Relaxed structures: Cd3Sb2

In Cd3Sb2, every Sb atom was replaced by P or Bi. Each began in the structure of Cd3Sb2, and the atoms and the lattice relaxed within its symmetry.

Cd3Bi2 (Pn-3m), unstable to distortion according to a learned potential, relaxed in PBEsol (VASP):
{"group": "Pn-3m", "origin": 2, "cell": {"a": 6.889}, "sites": [["Bi", "4b", 0, 0, 0], ["Cd", "6d", 0.25, 0.25, 0.75]]}

Cd3Bi2 (Pn-3m), held on the lattice of Cd3Sb2, relaxed in PBEsol (VASP):
{"group": "Pn-3m", "origin": 2, "cell": {"a": 6.702}, "sites": [["Bi", "4b", 0, 0, 0], ["Cd", "6d", 0.25, 0.25, 0.75]]}
